Relaxed structures: InGaSe2

In InGaSe2, one Se atom in 16 (site 4 of 4) was replaced by Br or Bi. All runs used one cell of 32 atoms, in which the atoms and the lattice relaxed.

Br substituting for Se (site 4 of 4) in InGaSe2 (P3m1), 1 in 16, spin-polarized, relaxed in r2SCAN+D3(BJ) (VASP):
{"group": "P3m1", "cell": {"a": 7.779, "c": 16.512}, "sites": [["Br", "1a", 0, 0, 0.6468], ["Ga", "1a", 0, 0, 0.0873], ["Ga", "1b", "1/3", "2/3", 0.4135], ["Ga", "3d", 0.0002, 0.5001, 0.0865], ["Ga", "3d", 0.333, 0.1665, 0.4116], ["In", "1a", 0, 0, 0.9292], ["In", "1b", "1/3", "2/3", 0.5724], ["In", "3d", 0.0002, 0.5001, 0.9283], ["In", "3d", 0.3734, 0.1867, 0.5684], ["Se", "1a", 0, 0, 0.3457], ["Se", "1c", "2/3", "1/3", 0.1532], ["Se", "1c", "2/3", "1/3", 0.8474], ["Se", "3d", 0.0003, 0.5002, 0.3472], ["Se", "3d", 0.0065, 0.5033, 0.6588], ["Se", "3d", 0.1662, 0.3324, 0.8473], ["Se", "3d", 0.1669, 0.3338, 0.1534]]}

Br substituting for Se (site 4 of 4) in InGaSe2 (P3m1), 1 in 16, spin-polarized, relaxed in rev-vdW-DF2 (VASP):
{"group": "P3m1", "cell": {"a": 7.854, "c": 16.41}, "sites": [["Br", "1a", 0, 0, 0.6571], ["Ga", "1a", 0, 0, 0.088], ["Ga", "1b", "1/3", "2/3", 0.4132], ["Ga", "3d", 0.3327, 0.1663, 0.4087], ["Ga", "3d", 0.5001, 0.0003, 0.0882], ["In", "1a", 0, 0, 0.9276], ["In", "1b", "1/3", "2/3", 0.5738], ["In", "3d", 0.358, 0.179, 0.5699], ["In", "3d", 0.5003, 0.0006, 0.9275], ["Se", "1a", 0, 0, 0.3419], ["Se", "1c", "2/3", "1/3", 0.1568], ["Se", "1c", "2/3", "1/3", 0.8439], ["Se", "3d", 0.0031, 0.5016, 0.6602], ["Se", "3d", 0.0039, 0.5019, 0.3436], ["Se", "3d", 0.1663, 0.3325, 0.1566], ["Se", "3d", 0.1666, 0.3332, 0.8445]]}

Bi substituting for Se (site 4 of 4) in InGaSe2 (P3m1), 1 in 16, spin-polarized, relaxed in r2SCAN+D3(BJ) (VASP):
{"group": "P3m1", "cell": {"a": 7.745, "c": 16.819}, "sites": [["Bi", "1a", 0, 0, 0.681], ["Ga", "1a", 0, 0, 0.0876], ["Ga", "1b", "1/3", "2/3", 0.4114], ["Ga", "3d", 0.3334, 0.1667, 0.4099], ["Ga", "3d", 0.5008, 0.0016, 0.0879], ["In", "1a", 0, 0, 0.9325], ["In", "1b", "1/3", "2/3", 0.5671], ["In", "3d", 0.3207, 0.1603, 0.5649], ["In", "3d", 0.5016, 0.0033, 0.9327], ["Se", "1a", 0, 0, 0.3432], ["Se", "1c", "2/3", "1/3", 0.155], ["Se", "1c", "2/3", "1/3", 0.8502], ["Se", "3d", 0.0014, 0.5007, 0.3441], ["Se", "3d", 0.1667, 0.3334, 0.1532], ["Se", "3d", 0.1676, 0.3352, 0.8529], ["Se", "3d", 0.5016, 0.0032, 0.6451]]}

Bi substituting for Se (site 4 of 4) in InGaSe2 (P3m1), 1 in 16, spin-polarized, relaxed in rev-vdW-DF2 (VASP):
{"group": "P3m1", "cell": {"a": 7.818, "c": 16.753}, "sites": [["Bi", "1a", 0, 0, 0.6839], ["Ga", "1a", 0, 0, 0.0883], ["Ga", "1b", "1/3", "2/3", 0.4113], ["Ga", "3d", 0.3337, 0.1668, 0.409], ["Ga", "3d", 0.5009, 0.0019, 0.0886], ["In", "1a", 0, 0, 0.9314], ["In", "1b", "1/3", "2/3", 0.5691], ["In", "3d", 0.3193, 0.1596, 0.5659], ["In", "3d", 0.5019, 0.0038, 0.9315], ["Se", "1a", 0, 0, 0.3408], ["Se", "1c", "2/3", "1/3", 0.1577], ["Se", "1c", "2/3", "1/3", 0.847], ["Se", "3d", 0.0021, 0.501, 0.3417], ["Se", "3d", 0.1667, 0.3335, 0.1556], ["Se", "3d", 0.1678, 0.3356, 0.85], ["Se", "3d", 0.5021, 0.0042, 0.6478]]}
